Relaxed structures: MnFePt4Ga2

In MnFePt4Ga2, every Pt atom was replaced by Co, Ni or Au. Each began in the structure of MnFePt4Ga2, and the atoms and the lattice relaxed within its symmetry.

MnFePt4Ga2 (P4/mmm), spin-polarized, relaxed in LDA (our DFT code):
{"group": "P4/mmm", "cell": {"a": 3.897, "c": 7.226}, "sites": [["Fe", "1d", 0.5, 0.5, 0.5], ["Ga", "1b", 0, 0, 0.5], ["Ga", "1c", 0.5, 0.5, 0], ["Mn", "1a", 0, 0, 0], ["Pt", "4i", 0, 0.5, 0.2512]]}

MnFeCo4Ga2 (P4/mmm), spin-polarized, relaxed in LDA (our DFT code):
{"group": "P4/mmm", "cell": {"a": 3.944, "c": 5.562}, "sites": [["Co", "4i", 0, 0.5, 0.2521], ["Fe", "1d", 0.5, 0.5, 0.5], ["Ga", "1b", 0, 0, 0.5], ["Ga", "1c", 0.5, 0.5, 0], ["Mn", "1a", 0, 0, 0]]}

MnFeCo4Ga2 (P4/mmm), spin-polarized, relaxed in r2SCAN (our DFT code):
{"group": "P4/mmm", "cell": {"a": 4.02, "c": 5.671}, "sites": [["Co", "4i", 0, 0.5, 0.2543], ["Fe", "1d", 0.5, 0.5, 0.5], ["Ga", "1b", 0, 0, 0.5], ["Ga", "1c", 0.5, 0.5, 0], ["Mn", "1a", 0, 0, 0]]}

MnFeNi4Ga2 (P4/mmm), spin-polarized, relaxed in LDA (our DFT code):
{"group": "P4/mmm", "cell": {"a": 3.621, "c": 6.724}, "sites": [["Fe", "1d", 0.5, 0.5, 0.5], ["Ga", "1b", 0, 0, 0.5], ["Ga", "1c", 0.5, 0.5, 0], ["Mn", "1a", 0, 0, 0], ["Ni", "4i", 0, 0.5, 0.2505]]}

MnFeNi4Ga2 (P4/mmm), spin-polarized, relaxed in r2SCAN (our DFT code):
{"group": "P4/mmm", "cell": {"a": 3.797, "c": 6.564}, "sites": [["Fe", "1d", 0.5, 0.5, 0.5], ["Ga", "1b", 0, 0, 0.5], ["Ga", "1c", 0.5, 0.5, 0], ["Mn", "1a", 0, 0, 0], ["Ni", "4i", 0, 0.5, 0.2563]]}

MnFeAu4Ga2 (P4/mmm), spin-polarized, relaxed in LDA (our DFT code):
{"group": "P4/mmm", "cell": {"a": 4.336, "c": 6.391}, "sites": [["Au", "4i", 0, 0.5, 0.2519], ["Fe", "1d", 0.5, 0.5, 0.5], ["Ga", "1b", 0, 0, 0.5], ["Ga", "1c", 0.5, 0.5, 0], ["Mn", "1a", 0, 0, 0]]}

MnFeAu4Ga2 (P4/mmm), spin-polarized, relaxed in r2SCAN (our DFT code):
{"group": "P4/mmm", "cell": {"a": 4.41, "c": 6.641}, "sites": [["Au", "4i", 0, 0.5, 0.2545], ["Fe", "1d", 0.5, 0.5, 0.5], ["Ga", "1b", 0, 0, 0.5], ["Ga", "1c", 0.5, 0.5, 0], ["Mn", "1a", 0, 0, 0]]}

MnFeAu4Ga2 (P4/mmm), held on the lattice of MnFePt4Ga2, spin-polarized, relaxed in PBEsol (VASP):
{"group": "P4/mmm", "cell": {"a": 3.929, "c": 7.301}, "sites": [["Au", "4i", 0, 0.5, 0.2524], ["Fe", "1d", 0.5, 0.5, 0.5], ["Ga", "1b", 0, 0, 0.5], ["Ga", "1c", 0.5, 0.5, 0], ["Mn", "1a", 0, 0, 0]]}

MnFeAu4Ga2 (P4/mmm), held on the lattice of MnFePt4Ga2, spin-polarized, relaxed in LDA (our DFT code):
{"group": "P4/mmm", "cell": {"a": 3.897, "c": 7.227}, "sites": [["Au", "4i", 0, 0.5, 0.2525], ["Fe", "1d", 0.5, 0.5, 0.5], ["Ga", "1b", 0, 0, 0.5], ["Ga", "1c", 0.5, 0.5, 0], ["Mn", "1a", 0, 0, 0]]}

MnFeAu4Ga2 (P4/mmm), held on the lattice of MnFePt4Ga2, spin-polarized, relaxed in r2SCAN (our DFT code):
{"group": "P4/mmm", "cell": {"a": 3.964, "c": 7.351}, "sites": [["Au", "4i", 0, 0.5, 0.2522], ["Fe", "1d", 0.5, 0.5, 0.5], ["Ga", "1b", 0, 0, 0.5], ["Ga", "1c", 0.5, 0.5, 0], ["Mn", "1a", 0, 0, 0]]}
